Lu8AsP3Sb4 (I4/mmm)

This crystal was derived from Sc2AsSb (P4/mmm) by replacing 75% of the As by P in an ordered pattern, then replacing Sc by Lu.

Structure relaxed by r2SCAN in our DFT code. Relaxed separately: PBEsol (VASP) and PBEsol+SOC (our DFT code).

Computing times, on virtual CPUs of a shared AMD EPYC server
Method | k-points | One run
r2SCAN (our DFT code) | 6×6×6 | 2 min on 2 CPUs
r2SCAN (VASP) | 6×6×6 | not given
PBEsol (VASP) | 6×6×6 | not given
PBEsol+SOC (our DFT code) | 6×6×6 | 98 s on 6 CPUs
r2SCAN+SOC (our DFT code) | 6×6×6 | 2.7 min on 8 CPUs
HSE06 (our DFT code) | 6×6×6 | 66 s on 16 CPUs
HSE03 (our DFT code) | 6×6×6 | 72 s on 16 CPUs
One run is the wall time to compute the 16-atom cell from scratch, at fixed geometry with those k-points, plus any analysis of its bands, orbitals and charges, which differs between methods.

The formation energy's elemental references include orthorhombic P. The density of states is a broadened average over interpolated bands, and can be 20% or more from the value at the Fermi level itself.

The crystal is tetragonal (I4/mmm). Its primitive cell in fractional coordinates:
a, b, c = 8.251, 8.251, 8.257 Å; α, β, γ = 119.98°, 60.02°, 90°
Lu 0.0021 0.9979 0
Lu 0.0021 0.5021 0
Lu 0.4979 0.9979 0
Lu 0.4979 0.5021 0
Lu 0.0031 0.9969 0.4938
Lu 0 0.5 0.5
Lu 0.5 0 0.5
Lu 0.4969 0.5031 0.5062
P 0.25 0.75 0
P 0.25 0.25 0
P 0.75 0.75 0
As 0.75 0.25 0
Sb 0.75 0.25 0.5
Sb 0.75 0.75 0.5
Sb 0.25 0.25 0.5
Sb 0.25 0.75 0.5

At 0 K, the machine-learned potential PET-OMat-S finds no imaginary vibration at the zone centre.

Formation energy (eV/atom): r2SCAN gives −1.389, PBEsol gives −1.180, PBEsol+SOC gives −1.190
Volume per atom (Å³): r2SCAN gives 24.86, PBEsol gives 24.02, PBEsol+SOC gives 23.85
Density of states within 0.4 eV of E_F (states/eV per atom): r2SCAN gives 0.10, PBEsol gives 0.14, PBEsol+SOC gives 0.14

It has no band gap in r2SCAN, and the states at the Fermi level are mainly Lu d and Sb p. It has none in HSE06 or HSE03 either.